Relaxed structures: Ti3Al

The amount of Pb in Ti3Al was varied, by putting it in place of one Ti atom in cells of 24, 16 and 8 atoms. In each cell the atoms and the lattice relaxed.

Ti3Al (P63/mmc), relaxed in LDA (Quantum ESPRESSO):
{"group": "P6_3/mmc", "cell": {"a": 5.618, "c": 4.561}, "sites": [["Al", "2c", "1/3", "2/3", 0.25], ["Ti", "6h", 0.1699, 0.3398, 0.75]]}

Pb substituting for Ti in Ti3Al (P63/mmc), 5.56% Pb, relaxed in r2SCAN (VASP):
24
Lattice="2.9517 4.9173 -4.6559 2.9517 -4.9173 -4.6559 -5.8976 0 -4.6523" pbc="T T T"
Ti -1.571 -0.894 -10.512
Ti 1.568 -0.862 -10.517
Ti -0.035 1.61 -10.455
Al 3.043 -1.666 -8.161
Ti -1.513 0.907 -8.156
Ti -1.46 -4.034 -8.146
Al -3.036 -1.666 -8.131
Pb 0.003 -1.539 -8.146
Ti 1.52 0.907 -8.135
Ti 4.368 0.853 -8.134
Ti -2.924 3.317 -8.118
Al 0.003 3.305 -8.146
Al -2.934 1.608 -5.892
Ti 2.952 -3.369 -5.82
Ti -4.365 -0.857 -5.807
Ti -1.561 -0.862 -5.775
Ti 1.578 -0.894 -5.78
Ti 0.042 1.61 -5.836
Al 2.952 1.64 -5.82
Ti 1.42 4.06 -5.828
Al -0.011 -3.309 -5.743
Ti -0.021 -1.601 -3.517
Ti -1.485 0.884 -3.489
Ti 1.536 0.853 -3.505

Pb substituting for Ti in Ti3Al (P63/mmc), 5.56% Pb, relaxed in PBEsol (VASP):
24
Lattice="2.9164 4.8759 -4.6239 2.9164 -4.8759 -4.6239 -5.8323 0 -4.6237" pbc="T T T"
Ti -1.557 -0.877 -10.448
Ti 1.545 -0.848 -10.448
Ti -0.041 1.593 -10.385
Ti -1.455 -4.015 -8.091
Al -3.003 -1.652 -8.076
Al 3.003 -1.652 -8.108
Pb 0 -1.533 -8.092
Ti 4.323 0.843 -8.081
Ti -1.498 0.898 -8.105
Ti 1.499 0.898 -8.078
Ti -2.892 3.291 -8.067
Al 0 3.276 -8.092
Al -2.905 1.596 -5.852
Ti 2.916 -3.341 -5.78
Ti -4.325 -0.845 -5.77
Ti 0.041 1.593 -5.798
Al 2.916 1.63 -5.78
Ti 1.409 4.031 -5.79
Al -0.011 -3.28 -5.707
Ti 1.558 -0.877 -5.735
Ti -1.545 -0.848 -5.735
Ti -0.024 -1.585 -3.493
Ti 1.51 0.843 -3.478
Ti -1.461 0.861 -3.468

Pb substituting for Ti in Ti3Al (P63/mmc), 5.56% Pb, relaxed in TM (VASP):
24
Lattice="2.9355 4.9041 -4.6407 2.9355 -4.9041 -4.6407 -5.8702 0 -4.6402" pbc="T T T"
Ti -1.56 -0.886 -10.48
Ti 1.553 -0.854 -10.481
Ti -0.035 1.604 -10.424
Ti -1.457 -4.028 -8.123
Al -3.02 -1.659 -8.108
Al 3.021 -1.659 -8.134
Pb 0 -1.543 -8.121
Ti -1.507 0.898 -8.133
Ti 1.508 0.898 -8.109
Ti 4.349 0.851 -8.11
Ti -2.911 3.307 -8.097
Al 0 3.295 -8.121
Al -2.924 1.605 -5.872
Ti 2.936 -3.354 -5.801
Ti -4.351 -0.854 -5.792
Ti -1.552 -0.854 -5.761
Ti 1.561 -0.886 -5.762
Ti 0.036 1.604 -5.818
Al 2.936 1.635 -5.801
Ti 1.416 4.05 -5.809
Al -0.011 -3.299 -5.73
Ti -0.024 -1.597 -3.504
Ti -1.478 0.877 -3.478
Ti 1.522 0.851 -3.491

Pb substituting for Ti in Ti3Al (P63/mmc), 8.33% Pb, relaxed in r2SCAN (VASP):
16
Lattice="6.0747 0 0 -3.0374 4.8269 0 0 0 9.2981" pbc="T T T"
Ti 1.669 1.145 1.162
Ti 4.405 1.145 1.162
Al 0 3.313 1.162
Pb 3.037 3.701 1.162
Ti 0 1.443 3.514
Ti -1.394 3.853 3.548
Ti 1.394 3.853 3.548
Al 3.037 1.527 3.563
Ti 1.598 0.792 5.811
Ti 4.476 0.792 5.811
Al 0 3.12 5.811
Ti 3.037 3.255 5.811
Ti 0 1.443 8.109
Al 3.037 1.527 8.059
Ti -1.394 3.853 8.074
Ti 1.394 3.853 8.074

Pb substituting for Ti in Ti3Al (P63/mmc), 8.33% Pb, relaxed in PBEsol (VASP):
16
Lattice="5.9987 0 0 -2.9994 4.7875 0 0 0 9.2451" pbc="T T T"
Ti 1.65 1.145 1.156
Ti 4.349 1.145 1.156
Al 0 3.306 1.156
Pb 2.999 3.681 1.156
Ti 0 1.428 3.484
Al 2.999 1.515 3.54
Ti -1.377 3.824 3.534
Ti 1.377 3.824 3.534
Ti 1.569 0.767 5.778
Ti 4.429 0.767 5.778
Al 0 3.081 5.778
Ti 2.999 3.226 5.778
Al 2.999 1.515 8.017
Ti -1.377 3.824 8.022
Ti 1.377 3.824 8.022
Ti 0 1.428 8.073

Pb substituting for Ti in Ti3Al (P63/mmc), 8.33% Pb, relaxed in TM (VASP):
16
Lattice="5.9854 0 0 -2.9927 4.8437 0 0 0 9.2988" pbc="T T T"
Ti 1.563 1.061 1.162
Ti 4.422 1.061 1.162
Al 0 3.313 1.162
Pb 2.993 3.546 1.162
Ti 0 1.492 3.535
Ti -1.39 3.905 3.544
Ti 1.39 3.905 3.544
Al 2.993 1.554 3.554
Ti 1.561 0.813 5.812
Ti 4.425 0.813 5.812
Al 0 3.166 5.812
Ti 2.993 3.265 5.812
Ti 0 1.492 8.089
Al 2.993 1.554 8.069
Ti -1.39 3.905 8.079
Ti 1.39 3.905 8.079

Pb substituting for Ti in Ti3Al (P63/mmc), 16.7% Pb, relaxed in r2SCAN (VASP):
8
Lattice="0 0 4.5889 3.2376 4.6886 0 -3.2376 4.6886 0" pbc="T T T"
Al 0 3.098 1.147
Ti -1.4 5.769 1.147
Ti 1.4 5.769 1.147
Pb 0 8.362 1.147
Ti 0 1.278 3.442
Ti -1.448 3.602 3.442
Ti 1.448 3.602 3.442
Al 0 6.03 3.442

Pb substituting for Ti in Ti3Al (P63/mmc), 16.7% Pb, relaxed in PBEsol (VASP):
8
Lattice="0 0 4.5757 3.1886 4.6604 0 -3.1886 4.6604 0" pbc="T T T"
Al 0 3.082 1.144
Ti -1.381 5.726 1.144
Ti 1.381 5.726 1.144
Pb 0 8.294 1.144
Ti 0 1.267 3.432
Ti -1.424 3.592 3.432
Ti 1.424 3.592 3.432
Al 0 6.004 3.432

Pb substituting for Ti in Ti3Al (P63/mmc), 16.7% Pb, relaxed in LDA (Quantum ESPRESSO):
8
Lattice="0 0 4.5373 3.1474 4.6163 0 -3.1474 4.6163 0" pbc="T T T"
Al 0 3.058 1.134
Ti -1.362 5.677 1.134
Ti 1.362 5.677 1.134
Pb 0 8.221 1.134
Ti 0 1.256 3.403
Ti -1.408 3.552 3.403
Ti 1.408 3.552 3.403
Al 0 5.938 3.403

Pb substituting for Ti in Ti3Al (P63/mmc), 16.7% Pb, relaxed in TM (VASP):
8
Lattice="0 0 4.573 3.2235 4.6651 0 -3.2235 4.6651 0" pbc="T T T"
Al 0 3.089 1.143
Ti -1.404 5.728 1.143
Ti 1.404 5.728 1.143
Pb 0 8.293 1.143
Ti 0 1.254 3.43
Ti -1.441 3.603 3.43
Ti 1.441 3.603 3.43
Al 0 6.023 3.43
